Computed properties of Ag2HOCl (P4mm)

This crystal was derived from Li2HOCl (P4mm) by replacing Li by Ag.

Structure relaxed by r2SCAN+D3(BJ) in our DFT code. Also run on that structure: RPA@r2SCAN (VASP). Relaxed separately: the hybrid HSE06+D3(BJ) (our DFT code) and rVV10 (VASP).

Computing times, on virtual CPUs of a shared AMD EPYC server
Method | k-points | One run
r2SCAN+D3(BJ) (our DFT code) | 9×9×9 | 40 s on 1 CPU
r2SCAN+D3(BJ) (VASP) | 9×9×9 | not given
rVV10 (VASP) | 9×9×9 | not given
MS1 (VASP) | 9×9×9 | not given
SCAN (GPAW) | 9×9×9 | not given
HSE06+D3(BJ) (our DFT code) | 5×5×5 | 42 s on 1 CPU
RPA@r2SCAN (VASP) | n/a | not given
One run is the wall time to compute the 5-atom cell from scratch, at fixed geometry with those k-points, plus any analysis of its bands, orbitals and charges, which differs between methods. Semilocal runs correct the energies, forces and stresses of HSE06+D3(BJ) (our DFT code) for a coarse k-mesh, and a single run's time leaves them out. The RPA's time for a cell covers about twenty starts of its program, on the primitive cell and several k-meshes, which count as one run.

The cell's proportions changed by 34% as it relaxed. A machine-learned potential finds that this structure, once disturbed, distorts and gains at least 9 meV per atom. The RPA's numerical error is about 5 meV per atom in a crystal with a clear gap and 15 in one without, or at times three times that, so it doesn't resolve smaller differences. HSE06+D3(BJ) (our DFT code): In tests on layered crystals, this functional made a layer's own lattice about 1% too small, and put the layers about 3% too close. The HSE06+D3(BJ) k-mesh is coarse, which can put its gap about 0.05 eV off. The density of states is a broadened average over interpolated bands, and can be 20% or more from the value at the Fermi level itself.

Tetragonal, P4mm (No. 99), with a = 4.624 Å, c = 3.454 Å
H 1a (0, 0, 0.412)
Ag 2c (0, 1/2, 0.009)
O 1a (0, 0, 0.132)
Cl 1b (1/2, 1/2, 0.557)

At 0 K, r2SCAN+D3(BJ) finds no imaginary vibration at the zone centre.

Band gap (eV): r2SCAN+D3(BJ) gives 0.32, HSE06+D3(BJ) gives 1.33, rVV10 gives 0.00
Formation energy (eV/atom): r2SCAN+D3(BJ) gives −0.566, HSE06+D3(BJ) gives −0.498, rVV10 gives −0.549, RPA@r2SCAN gives −0.528
Volume per atom (Å³): r2SCAN+D3(BJ) gives 14.77, HSE06+D3(BJ) gives 14.72, rVV10 gives 15.59
Bulk modulus (GPa): rVV10 gives 42
Density of states at E_F (states/eV per atom): rVV10 gives 0.09
Shear modulus (GPa): rVV10 gives 4

In r2SCAN+D3(BJ) the gap is indirect; the valence edge is mainly Ag d and O p; the conduction edge is mainly Ag s.